Relaxed structures: PtSTe

Hydrostatic pressure was applied to PtSTe. The atoms and the lattice relaxed at each pressure.

PtSTe (P3m1), relaxed in vdW-DF-cx (SIESTA):
{"group": "P3m1", "cell": {"a": 3.844, "c": 4.86}, "sites": [["Pt", "1b", "1/3", "2/3", 0.9773], ["S", "1a", 0, 0, 0.7408], ["Te", "1c", "2/3", "1/3", 0.2819]]}

PtSTe (P3m1), at 0.5 GPa, relaxed in r2SCAN+D3(BJ) (VASP):
{"group": "P3m1", "cell": {"a": 3.822, "c": 4.885}, "sites": [["Pt", "1b", "1/3", "2/3", 0.9831], ["S", "1a", 0, 0, 0.7444], ["Te", "1c", "2/3", "1/3", 0.2724]]}

PtSTe (P3m1), at 0.5 GPa, relaxed in PBE+D3(BJ) (GPAW):
{"group": "P3m1", "cell": {"a": 3.832, "c": 4.694}, "sites": [["Pt", "1b", "1/3", "2/3", 0.9816], ["S", "1a", 0, 0, 0.7349], ["Te", "1c", "2/3", "1/3", 0.2834]]}

PtSTe (P3m1), at 0.5 GPa, relaxed in vdW-DF-cx (SIESTA):
{"group": "P3m1", "cell": {"a": 3.843, "c": 4.825}, "sites": [["Pt", "1b", "1/3", "2/3", 0.977], ["S", "1a", 0, 0, 0.7395], ["Te", "1c", "2/3", "1/3", 0.2834]]}

PtSTe (P3m1), at 1 GPa, relaxed in r2SCAN+D3(BJ) (VASP):
{"group": "P3m1", "cell": {"a": 3.819, "c": 4.85}, "sites": [["Pt", "1b", "1/3", "2/3", 0.983], ["S", "1a", 0, 0, 0.7428], ["Te", "1c", "2/3", "1/3", 0.2743]]}

PtSTe (P3m1), at 1 GPa, relaxed in PBE+D3(BJ) (GPAW):
{"group": "P3m1", "cell": {"a": 3.828, "c": 4.675}, "sites": [["Pt", "1b", "1/3", "2/3", 0.9815], ["S", "1a", 0, 0, 0.734], ["Te", "1c", "2/3", "1/3", 0.2845]]}

PtSTe (P3m1), at 1 GPa, relaxed in vdW-DF-cx (SIESTA):
{"group": "P3m1", "cell": {"a": 3.838, "c": 4.808}, "sites": [["Pt", "1b", "1/3", "2/3", 0.977], ["S", "1a", 0, 0, 0.7387], ["Te", "1c", "2/3", "1/3", 0.2844]]}

PtSTe (P3m1), at 1.5 GPa, relaxed in r2SCAN+D3(BJ) (VASP):
{"group": "P3m1", "cell": {"a": 3.816, "c": 4.818}, "sites": [["Pt", "1b", "1/3", "2/3", 0.9828], ["S", "1a", 0, 0, 0.7413], ["Te", "1c", "2/3", "1/3", 0.276]]}

PtSTe (P3m1), at 1.5 GPa, relaxed in PBE+D3(BJ) (GPAW):
{"group": "P3m1", "cell": {"a": 3.824, "c": 4.657}, "sites": [["Pt", "1b", "1/3", "2/3", 0.9813], ["S", "1a", 0, 0, 0.7332], ["Te", "1c", "2/3", "1/3", 0.2855]]}

PtSTe (P3m1), at 1.5 GPa, relaxed in vdW-DF-cx (SIESTA):
{"group": "P3m1", "cell": {"a": 3.834, "c": 4.787}, "sites": [["Pt", "1b", "1/3", "2/3", 0.9768], ["S", "1a", 0, 0, 0.7377], ["Te", "1c", "2/3", "1/3", 0.2855]]}
